CuPb2As3 (Cc)

This crystal was built from CuGe2As3 (Cc) by replacing Ge by Pb.

r2SCAN: meta-GGA DFT (our DFT code), gave the structure
HSE06: hybrid DFT (our DFT code), relaxed for itself
PBEsol: plane-wave DFT (our DFT code), relaxed for itself
MACE-MPA-0: machine-learned potential, relaxed for itself

Computing times, on virtual CPUs of a shared AMD EPYC server
Method | k-points | One run
r2SCAN (our DFT code) | 6×6×5 | 3.3 min on 2 CPUs
PBEsol (our DFT code) | 6×6×5 | 3.2 min on 1 CPU
r2SCAN+rVV10 (VASP) | 6×6×5 | not given
HSE06 (our DFT code) | 6×6×5 | 1.8 min on 16 CPUs
HISS (our DFT code) | 6×6×5 | 2.1 min on 12 CPUs
MACE-MPA-0 | n/a | under 1 s on 1 CPU
One run is the wall time to compute the 12-atom cell from scratch, at fixed geometry with those k-points, plus any analysis of its bands, orbitals and charges, which differs between methods.

HSE06 tends to make a metal's bands too wide and its moments too large, so a GGA is often nearer to measurement. The density of states is a broadened average over interpolated bands, and can be 20% or more from the value at the Fermi level itself.

The crystal is monoclinic (Cc). Its primitive cell in extended XYZ format, in Å:
12
Lattice="3.7091 -6.3875 -0.0171 3.7091 6.3875 -0.0171 -2.5039 0 6.966" pbc="T T T"
Cu 1.198 -5.378 6.932
Cu 2.45 5.378 3.449
Pb 2.462 -3.297 3.555
Pb 3.714 3.297 0.072
Pb 3.835 -1.047 0.07
Pb 2.583 1.047 3.552
As 2.231 1.07 0.806
As 0.979 -1.07 4.289
As 1.384 3.43 4.291
As 2.636 -3.43 0.808
As 6.373 -0.78 1.09
As 5.121 0.78 4.573

Formation energy (eV/atom): r2SCAN gives 0.026, HSE06 gives 0.063, PBEsol gives 0.139, MACE-MPA-0 gives 0.104
Volume per atom (Å³): r2SCAN gives 27.46, HSE06 gives 27.39, PBEsol gives 27.02, MACE-MPA-0 gives 28.16
Bulk modulus (GPa): MACE-MPA-0 gives 50
Density of states within 0.4 eV of E_F (states/eV per atom): r2SCAN gives 0.22, HSE06 gives 0.12, PBEsol gives 0.26

It has no band gap in r2SCAN. It has none in HSE06 either.

At 0 K, r2SCAN finds no imaginary vibration at the zone centre. In r2SCAN it is unstable against its elements.